Tetragonal ZrCd2Sb from first principles

This crystal was derived from ZrZn2Sb (I-4m2) by replacing Zn by Cd.

VASP relaxed the cell in PBEsol, with PBE PAW potentials (Zr_sv, Cd, Sb), a 450 eV cutoff, Gaussian smearing of 0.1 eV. A copy was also relaxed with the hybrid HSE06 (VASP), the machine-learned potential PET-OMAD-S and r2SCAN (VASP).

Computing times, on virtual CPUs of a shared Intel Xeon server
Method | k-points | One run
PBEsol (VASP) | 10×10×10 | 54 s on 1 CPU
r2SCAN (VASP) | 10×10×10 | 3.4 min on 2 CPUs
MS-PBEl (VASP) | 10×10×10 | 3 min on 2 CPUs
HSEsol (VASP) | 8×8×8 | 9.5 min on 16 CPUs
HSE06 (VASP) | 8×8×8 | 12 min on 16 CPUs
RPA@r2SCAN (VASP) | n/a | 2.8 h on 16 CPUs
PET-OMAD-S | n/a | under 1 s on 1 CPU
One run is the wall time to compute the 4-atom cell from scratch, at fixed geometry with those k-points, plus any analysis of its bands, orbitals and charges, which differs between methods. HSEsol (VASP) takes its exact exchange from every second k-point along each axis. HSE06 (VASP) takes its exact exchange from every second k-point along each axis. The RPA's time for a cell covers about twenty starts of its program, on the primitive cell and several k-meshes, which count as one run.

The Fermi velocity is from interpolated bands, which at times puts it 10 to 20% too low. HSE06 tends to make a metal's bands too wide and its moments too large, so a GGA is often nearer to measurement. The density of states is a broadened average over interpolated bands, and can be 20% or more from the value at the Fermi level itself.

The crystal is tetragonal (I-4m2). Its primitive cell in fractional coordinates:
a, b, c = 4.255, 4.255, 5.594 Å; α, β, γ = 112.35°, 112.35°, 90°
Cd 0.5 0.5 0
Cd 0.25 0.75 0.5
Zr 0 0 0
Sb 0.75 0.25 0.5

Property | PBEsol | HSE06 | PET-OMAD-S | r2SCAN
Formation energy (eV/atom) | −0.223 | −0.214 | −0.211 | −0.210
Volume per atom (Å³) | 21.34 | 21.94 | 21.28 | 22.03
Bulk modulus (GPa) | 91 | n/a | 86 | 87
Density of states at E_F (states/eV per atom) | 0.49 | 0.37 | n/a | 0.48
Shear modulus (GPa) | 43 | n/a | 40 | 39
Debye temperature from elasticity (K) | 269 | n/a | 258 | 259
Highest phonon at Γ (cm⁻¹) | 168 | n/a | 170 | 164
Mean Fermi velocity (10⁵ m/s) | 4.3 | 5.4 | n/a | 4.4

It has no band gap in PBEsol, and the states at the Fermi level are mainly Zr d. It has none in HSEsol or HSE06 either.

At 0 K, PBEsol finds no imaginary vibration at the zone centre. The RPA's numerical error is about 5 meV per atom in a crystal with a clear gap and 15 in one without, or at times three times that, so it doesn't resolve smaller differences. In RPA@r2SCAN (VASP), at the PBEsol geometry and so with some strain energy, this crystal's formation energy from the elements is −0.240 eV/atom.